Monoclinic Li4TiVO6 from first principles

The starting structure is that of Li2TiO3 (C2/c), with the Ti on one of its sites replaced by V.

Method
VASP relaxed the atoms and the lattice in PBE+U, with PBE PAW potentials (Li_sv, O, Ti_pv, V_pv), a 520 eV cutoff, Gaussian smearing of 0.05 eV, U = 3.25 eV on V d and 5×5×3 k-points along the computed cell's own vectors. r2SCAN was run once at that geometry, with no U, from the same starting spins. The spins are collinear and spin–orbit coupling is left out, so no moment has an orbital part. An atom's moment is the part within a sphere round it, so the atoms' moments needn't add up to the cell's. In a test, such moments on V to Ni lay typically 0.2 to 0.4 μB from measured ordered moments. In a test, a search of spin orders like the one below ended with antiparallel spins for three in four known antiferromagnets, and with parallel ones for seven in eight ferromagnets.

Computing times, on virtual CPUs of a shared server
Method | k-points | Work | Runs | Total CPU time
PBE+U (VASP) | 5×5×3 | 1 cell of 24 atoms, relaxed | 4 | 1.9 h
r2SCAN (VASP) | 5×5×3 | 1 cell of 24 atoms, fixed geometry | 1 | 42 min
A total includes any relaxation, mostly from another method's geometry, and further runs for band edges, spin states, other properties or references, whose cells and meshes can differ.

The PBE+U formation energy is against the pure elements, each relaxed by the same method but with no U on V. It includes the fitted corrections of Wang et al. (2021) that the Materials Project uses: −0.687 eV for each O and −1.700 eV for each V. In a test on known compounds, such values lay typically 0.05 eV per atom from measured enthalpies, and over 0.18 in one case of ten. It doesn't show whether the crystal is stable against other compounds.

Structure
The crystal is monoclinic (C2/c). Its 24-atom cell in JSON:
{"lattice_angstrom": [[2.5415, -4.4031, 0.0069], [2.5415, 4.4031, 0.0069], [-1.7079, 0.0, 9.6247]], "species": ["Li", "Li", "Li", "Li", "Li", "Li", "Li", "Li", "O", "O", "O", "O", "O", "O", "O", "O", "O", "O", "O", "O", "Ti", "Ti", "V", "V"], "fractional": [[0.8349, 0.6803, 0.0008], [0.3197, 0.1651, 0.4992], [0.1651, 0.3197, 0.9992], [0.6803, 0.8349, 0.5008], [0.0, 0.5, 0.5], [0.5, 0.0, 0.0], [0.0854, 0.9146, 0.75], [0.9146, 0.0854, 0.25], [0.9574, 0.7701, 0.3672], [0.1269, 0.5991, 0.8623], [0.2299, 0.0426, 0.1328], [0.0426, 0.2299, 0.6328], [0.4783, 0.3113, 0.8624], [0.4009, 0.8731, 0.6377], [0.8731, 0.4009, 0.1377], [0.5991, 0.1269, 0.3623], [0.3113, 0.4783, 0.3624], [0.6887, 0.5217, 0.6376], [0.5217, 0.6887, 0.1376], [0.7701, 0.9574, 0.8672], [0.2462, 0.7538, 0.25], [0.7538, 0.2462, 0.75], [0.419, 0.581, 0.75], [0.581, 0.419, 0.25]]}

Spin moments in μB, in the same order of atoms:
PBE+U: 0.00 0.00 0.00 0.00 0.00 0.00 0.00 0.00 0.00 −0.01 0.00 0.00 −0.01 −0.01 −0.01 −0.01 −0.01 −0.01 −0.01 0.00 0.01 0.01 0.98 0.98
r2SCAN: 0.00 0.00 0.00 0.00 0.00 0.00 0.00 0.00 0.01 0.00 0.01 0.01 −0.01 0.00 0.00 0.00 −0.01 −0.01 −0.01 0.01 0.02 0.02 0.95 0.95

Results
Net spin moment of the 24-atom cell: PBE+U gives 2.00 μB, r2SCAN gives 2.00 μB
Formation energy: PBE+U gives −2.737 eV/atom
Volume: PBE+U gives 8.98 Å³ per atom

In PBE+U the state given has parallel spins, and a gap at the computed k-points. Its spins started with sizes of 0.6 μB on Ti and 3 μB on V. The crystal was first relaxed from a start with parallel spins, and one other pattern of signs was then tried at that geometry. The first state is the one given. The other had antiparallel spins that cancel, and lay within 1 meV per atom of V of it, above or below. So small a difference leaves the true order open. The relaxation kept the symmetry of the atoms and their starting spins. Any distortions of under 0.02 Å were then averaged out.